Computed properties of W3MoSTe7 (Pm)

The starting structure is that of WTe2 (Pmn2_1), with 1/4 of the W replaced by Mo and 1/8 of the Te replaced by S in one ordered arrangement.

How was it computed?
The geometry is from PBE+D3(BJ) (GPAW, 500 eV cutoff) under symmetry constraints.

Computing times, on virtual CPUs of a shared server
Method | k-points | One run
PBE+D3(BJ) (GPAW) | 5×9×3 | 2.1 min on 8 CPUs
One run is the wall time to compute the 12-atom cell from scratch, at fixed geometry with those k-points, plus any analysis of its bands, orbitals and charges, which differs between methods.

The density of states is a broadened average over interpolated bands, and can be 20% or more from the value at the Fermi level itself. The formation energy's elemental references include the S8 molecule.

Where are the atoms?
The crystal is monoclinic, Pm (No. 6), with a = 6.170 Å, b = 3.432 Å, c = 13.369 Å, β = 92.2°. Its sites are S 1b (0.813, 1/2, 0.0843); Mo 1a (0.036, 0, 0.9982); Te 1a (0.206, 0, 0.5970), 1b (0.704, 1/2, 0.6442), 1a (0.322, 0, 0.1570), 1a (0.831, 0, 0.3271), 1b (0.144, 1/2, 0.8520), 1a (0.646, 0, 0.8861), 1b (0.332, 1/2, 0.3805); W 1b (0.946, 1/2, 0.4780), 1b (0.427, 1/2, 0.0104), 1a (0.592, 0, 0.4947).

What does the calculation predict?
Method | Formation energy (eV/atom) | Volume per atom (Å³) | Density of states within 0.4 eV of E_F (states/eV per atom)
PBE+D3(BJ) | −0.180 | 23.57 | 0.32

It has no band gap in PBE+D3(BJ), and the states at the Fermi level are mainly W d, Te p and Mo d.